Crystal record: ZnSn2PbO4 (I4mm)

ZnSn2PbO4 was modelled from MgSn2GeO4 (Cm; itself made from SnO by substitution) by replacing Mg by Zn, then replacing Ge by Pb.

How was it computed?
Structure relaxed by PBE in the program VASP. Also run on that structure: r2SCAN (VASP). Relaxed separately: the machine-learned potential SevenNet-l3i5.

Computing times, on virtual CPUs of a shared server
Method | k-points | One run
PBE (VASP) | 10×10×4 | 3.8 min on 2 CPUs
r2SCAN (VASP) | 10×10×4 | 4.9 min on 8 CPUs
SevenNet-l3i5 | n/a | under 1 s on 1 CPU
One run is the wall time to compute the 8-atom cell from scratch, at fixed geometry with those k-points, plus any analysis of its bands, orbitals and charges, which differs between methods.

Spin-orbit coupling is left out of the properties listed below, though the crystal holds Pb.

What does the calculation predict?
Property | Method and value
Band gap (eV) | PBE gives 1.40, r2SCAN gives 1.63
Formation energy (eV/atom) | PBE gives −1.252, SevenNet-l3i5 gives −1.222
Volume per atom (Å³) | PBE gives 18.17, SevenNet-l3i5 gives 18.61
Bulk modulus (GPa) | SevenNet-l3i5 gives 36

In PBE the gap is indirect; the valence edge is mainly O p and Sn s; the conduction edge is mainly Pb p and Sn p.

What is known of its stability?
At 0 K, SevenNet-l3i5 finds no imaginary vibration in a supercell of 32 atoms.

Where are the atoms?
The crystal is tetragonal (I4mm). Its primitive cell in JSON:
{"lattice_angstrom": [[0.7674, -2.7591, 2.6503], [0.7674, 2.7591, 2.6503], [-8.4053, 0.0, 5.3063]], "species": ["O", "O", "O", "O", "Zn", "Pb", "Sn", "Sn"], "fractional": [[0.6164, 0.1164, 0.2673], [0.3824, 0.8824, 0.7352], [0.8824, 0.3824, 0.7352], [0.1164, 0.6164, 0.2673], [0.4218, 0.4218, 0.6565], [0.1885, 0.1885, 0.123], [0.8287, 0.8287, 0.8426], [0.5635, 0.5635, 0.3729]]}